Tetragonal Zr4WZn3 from first principles

The starting structure is a calculated one from the Alexandria database (agm005991154).

r2SCAN: meta-GGA DFT (our DFT code), gave the structure
HSE06: hybrid DFT (our DFT code), at the r2SCAN geometry
PBEsol: plane-wave DFT (our DFT code), relaxed for itself
MACE-MPA-0: machine-learned potential, relaxed for itself

Computing times, on virtual CPUs of a shared AMD EPYC server
Method | k-points | One run
r2SCAN (our DFT code) | 11×11×3 | 44 s on 1 CPU
r2SCAN (GPAW) | 11×11×3 | not given
PBEsol (our DFT code) | 11×11×3 | 25 s on 1 CPU
r2SCAN+SOC (our DFT code) | 11×11×3 | 88 s on 1 CPU
HSE06 (our DFT code) | 10×10×3 | 50 s on 6 CPUs
HSEsol (our DFT code) | 10×10×3 | 52 s on 6 CPUs
MACE-MPA-0 | n/a | under 1 s on 1 CPU
One run is the wall time to compute the 8-atom cell from scratch, at fixed geometry with those k-points, plus any analysis of its bands, orbitals and charges, which differs between methods.

HSE06 tends to make a metal's bands too wide and its moments too large, so a GGA is often nearer to measurement. The density of states is a broadened average over interpolated bands, and can be 20% or more from the value at the Fermi level itself.

Property | Method and value
Formation energy (eV/atom) | r2SCAN gives −0.211, PBEsol gives −0.203, MACE-MPA-0 gives −0.194
Volume per atom (Å³) | r2SCAN gives 18.60, PBEsol gives 18.06, MACE-MPA-0 gives 18.70
Bulk modulus (GPa) | PBEsol gives 126, MACE-MPA-0 gives 116
Density of states at E_F (states/eV per atom) | r2SCAN gives 0.60, HSE06 gives 0.51, PBEsol gives 0.61
Shear modulus (GPa) | PBEsol gives 51, MACE-MPA-0 gives 55
Debye temperature from elasticity (K) | PBEsol gives 311, MACE-MPA-0 gives 324
Highest phonon at Γ (cm⁻¹) | PBEsol gives 212, MACE-MPA-0 gives 181

It has no band gap in r2SCAN. It has none in HSE06 or HSEsol either.

At 0 K, PBEsol finds no imaginary vibration at the zone centre.

The crystal is tetragonal (P4/mmm). Its primitive cell in POSCAR format:
Zr4WZn3
1.0
3.3684 0 0
0 3.3684 0
0 0 13.1176
Zn Zr W
3 4 1
Direct
0.5 0.5 0.5
0.5 0.5 0.2503
0.5 0.5 0.7497
0 0 0.1213
0 0 0.8787
0 0 0.3746
0 0 0.6254
0.5 0.5 0